Relaxed structures: C10H8As3O6V

In C10H8As3O6V, every V atom was replaced by Nb or Ta. Each began in the structure of C10H8As3O6V, and the atoms and the lattice relaxed within its symmetry.

C10H8As3O6V (C2), unstable to distortion according to a learned potential, relaxed in HSE06+D3 (VASP) (doubtful: it relaxed to a cell whose proportions differ from the given one's by over 8%):
{"group": "C2", "cell": {"a": 9.922, "b": 13.82, "c": 6.866, "beta": 127.29}, "sites": [["As", "2a", 0, 0.8021, 0], ["As", "4c", 0.0887, 0.4081, 0.382], ["C", "2a", 0, 0.0112, 0], ["C", "2b", 0, 0.4822, 0.5], ["C", "4c", 0.0522, 0.2847, 0.4694], ["C", "4c", 0.0846, 0.9688, 0.9123], ["C", "4c", 0.0957, 0.8687, 0.8956], ["C", "4c", 0.1594, 0.7857, 0.8209], ["H", "2a", 0, 0.0898, 0], ["H", "2b", 0, 0.5607, 0.5], ["H", "4c", 0.0985, 0.2207, 0.4356], ["H", "4c", 0.1414, 0.0184, 0.8578], ["H", "4c", 0.2283, 0.9303, 0.483], ["O", "4c", 0.1231, 0.6986, 0.8574], ["O", "4c", 0.1536, 0.5758, 0.2277], ["O", "4c", 0.2357, 0.7983, 0.7357], ["V", "2a", 0, 0.6371, 0]]}

C10H8As3O6Nb (C2), unstable to distortion according to a learned potential, relaxed in rVV10 (our DFT code):
{"group": "C2", "cell": {"a": 10.06, "b": 14.549, "c": 6.714, "beta": 129.0}, "sites": [["As", "2a", 0, 0.804, 0], ["As", "4c", 0.0845, 0.4097, 0.3697], ["C", "2a", 0, 0.0047, 0], ["C", "2b", 0, 0.4802, 0.5], ["C", "4c", 0.0488, 0.2901, 0.464], ["C", "4c", 0.0808, 0.9641, 0.9053], ["C", "4c", 0.093, 0.8683, 0.8897], ["C", "4c", 0.1566, 0.79, 0.8115], ["H", "2a", 0, 0.0796, 0], ["H", "2b", 0, 0.5552, 0.5], ["H", "4c", 0.0901, 0.229, 0.422], ["H", "4c", 0.133, 0.0116, 0.8434], ["H", "4c", 0.2272, 0.9295, 0.4732], ["Nb", "2a", 0, 0.6355, 0], ["O", "4c", 0.1226, 0.7044, 0.8452], ["O", "4c", 0.1734, 0.5697, 0.2577], ["O", "4c", 0.2325, 0.8036, 0.7255]]}

C10H8As3O6Nb (C2), unstable to distortion according to a learned potential, relaxed in HSE06+D3 (VASP):
{"group": "C2", "cell": {"a": 9.982, "b": 14.66, "c": 6.75, "beta": 126.64}, "sites": [["As", "2a", 0, 0.8027, 0], ["As", "4c", 0.0903, 0.4117, 0.3821], ["C", "2a", 0, 0.9999, 0], ["C", "2b", 0, 0.4814, 0.5], ["C", "4c", 0.0519, 0.2953, 0.4686], ["C", "4c", 0.0818, 0.96, 0.9063], ["C", "4c", 0.0938, 0.8657, 0.891], ["C", "4c", 0.1575, 0.7882, 0.8122], ["H", "2a", 0, 0.0739, 0], ["H", "2b", 0, 0.5552, 0.5], ["H", "4c", 0.0969, 0.2351, 0.4322], ["H", "4c", 0.1354, 0.0068, 0.8458], ["H", "4c", 0.229, 0.9322, 0.4817], ["Nb", "2a", 0, 0.6369, 0], ["O", "4c", 0.1242, 0.7052, 0.8497], ["O", "4c", 0.162, 0.5726, 0.2435], ["O", "4c", 0.2314, 0.802, 0.7228]]}

C10H8As3O6Ta (C2), unstable to distortion according to a learned potential, relaxed in rVV10 (our DFT code):
{"group": "C2", "cell": {"a": 10.065, "b": 14.223, "c": 6.765, "beta": 128.63}, "sites": [["As", "2a", 0, 0.807, 0], ["As", "4c", 0.0884, 0.4084, 0.376], ["C", "2a", 0, 0.0103, 0], ["C", "2b", 0, 0.4802, 0.5], ["C", "4c", 0.0504, 0.2857, 0.467], ["C", "4c", 0.0819, 0.9693, 0.9066], ["C", "4c", 0.0942, 0.8711, 0.8905], ["C", "4c", 0.1554, 0.7894, 0.8125], ["H", "2a", 0, 0.0871, 0], ["H", "2b", 0, 0.5569, 0.5], ["H", "4c", 0.0935, 0.223, 0.4285], ["H", "4c", 0.1346, 0.018, 0.8463], ["H", "4c", 0.2236, 0.927, 0.4634], ["O", "4c", 0.1201, 0.7015, 0.8481], ["O", "4c", 0.1728, 0.5667, 0.257], ["O", "4c", 0.2298, 0.801, 0.7244], ["Ta", "2a", 0, 0.6355, 0]]}

C10H8As3O6Ta (C2), unstable to distortion according to a learned potential, relaxed in HSE06+D3 (VASP):
{"group": "C2", "cell": {"a": 9.957, "b": 14.335, "c": 6.817, "beta": 126.49}, "sites": [["As", "2a", 0, 0.8053, 0], ["As", "4c", 0.093, 0.4108, 0.3866], ["C", "2a", 0, 0.0051, 0], ["C", "2b", 0, 0.4819, 0.5], ["C", "4c", 0.0532, 0.2916, 0.4709], ["C", "4c", 0.0828, 0.9647, 0.9074], ["C", "4c", 0.0948, 0.868, 0.8917], ["C", "4c", 0.1567, 0.7873, 0.8139], ["H", "2a", 0, 0.0808, 0], ["H", "2b", 0, 0.5574, 0.5], ["H", "4c", 0.0995, 0.2298, 0.4374], ["H", "4c", 0.1368, 0.0127, 0.8482], ["H", "4c", 0.2256, 0.9305, 0.4751], ["O", "4c", 0.1224, 0.7022, 0.8529], ["O", "4c", 0.1637, 0.5693, 0.2444], ["O", "4c", 0.2298, 0.7993, 0.7234], ["Ta", "2a", 0, 0.6365, 0]]}
